Crystal record: Al3B5Si (Amm2)

Al3B5Si was derived from Mg3B5C (Amm2; itself made from MgB2 by substitution) by replacing Mg by Al, then replacing C by Si.

Method
PBE: plane-wave DFT (VASP), gave the structure
PET-MAD-S 1.6: machine-learned potential, relaxed for itself

Computing times, on virtual CPUs of a shared server
Method | k-points | One run
PBE (VASP) | 11×9×11 | not given
r2SCAN+D3(BJ) (GPAW) | 11×9×11 | 8.5 min on 4 CPUs
PET-MAD-S 1.6 | n/a | under 1 s on 1 CPU
One run is the wall time to compute the 9-atom cell from scratch, at fixed geometry with those k-points, plus any analysis of its bands, orbitals and charges, which differs between methods.

A machine-learned potential finds that this structure, once disturbed, distorts and gains at least 8 meV per atom. The density of states is a broadened average over interpolated bands, and can be 20% or more from the value at the Fermi level itself.

Structure
data_Al3B5Si
_symmetry_space_group_name_H-M 'Amm2'
_symmetry_Int_Tables_number 38
_cell_length_a 3.532
_cell_length_b 3.084
_cell_length_c 16.739
_cell_angle_alpha 90
_cell_angle_beta 90
_cell_angle_gamma 90
loop_
_atom_site_label
_atom_site_fract_x
_atom_site_fract_y
_atom_site_fract_z
B1 0.5 0 0.437
B2 0.5 0 0.8851
B3 0.5 0 0.7817
B4 0.5 0 0.2313
B5 0.5 0 0.1292
Si1 0.5 0 0.5588
Al1 0 0 0.9719
Al2 0 0 0.3272
Al3 0 0 0.6779

Properties
Method | Formation energy (eV/atom) | Volume per atom (Å³) | Bulk modulus (GPa) | Density of states at E_F (states/eV per atom)
PBE | 0.169 | 10.13 | n/a | 0.18
PET-MAD-S 1.6 | 0.160 | 9.65 | 161 | n/a

It has no band gap in PBE.

Stability
At 0 K, PET-MAD-S 1.6 finds a vibration that is very soft or unstable. In PBE it is unstable against its elements.